Tetragonal CuPd5Cd2 from first principles

CuPd5Cd2 was modelled from Ag3In (Pm-3m) by replacing In by Cd, then replacing 83.3% of the Ag by Pd in an ordered pattern, then replacing Ag by Cu.

How was it computed?
The geometry is from r2SCAN (VASP, 500 eV cutoff) under symmetry constraints. Single-point runs followed with LDA (VASP). Values from PBEsol (Quantum ESPRESSO) and the machine-learned potential SevenNet-l3i5 follow a separate relaxation.

Computing times, on virtual CPUs of a shared Intel Xeon server
Method | k-points | One run
r2SCAN (VASP) | 8×8×8 | not given
PBEsol (Quantum ESPRESSO) | 8×8×8 | 3.3 min on 8 CPUs
LDA (VASP) | 8×8×8 | not given
MVS (VASP) | 8×8×8 | not given
SevenNet-l3i5 | n/a | under 1 s on 1 CPU
One run is the wall time to compute the 8-atom cell from scratch, at fixed geometry with those k-points, plus any analysis of its bands, orbitals and charges, which differs between methods.

The density of states is a broadened average over interpolated bands, and can be 20% or more from the value at the Fermi level itself.

What does the calculation predict?
Method | Formation energy (eV/atom) | Volume per atom (Å³) | Bulk modulus (GPa) | Density of states at E_F (states/eV per atom)
r2SCAN | −0.260 | 15.64 | n/a | 0.55
PBEsol | −0.238 | 15.16 | n/a | 0.62
SevenNet-l3i5 | −0.245 | 16.09 | 133 | n/a
LDA | n/a | n/a | n/a | 0.62

It has no band gap in r2SCAN, and the states at the Fermi level are mainly Pd d.

What is known of its stability?
At 0 K, SevenNet-l3i5 finds no imaginary vibration in a supercell of 64 atoms.

Where are the atoms?
The crystal is tetragonal (I4/mmm). Its primitive cell in fractional coordinates:
a, b, c = 5.524, 5.524, 5.524 Å; α, β, γ = 96.81°, 63.85°, 63.85°
Pd 0 0.5 0
Pd 0 0 0.5
Pd 0.5 0 0
Pd 0.5 0.5 0.5
Pd 0.5 0 0.5
Cu 0.5 0.5 0
Cd 0 0 0
Cd 0 0.5 0.5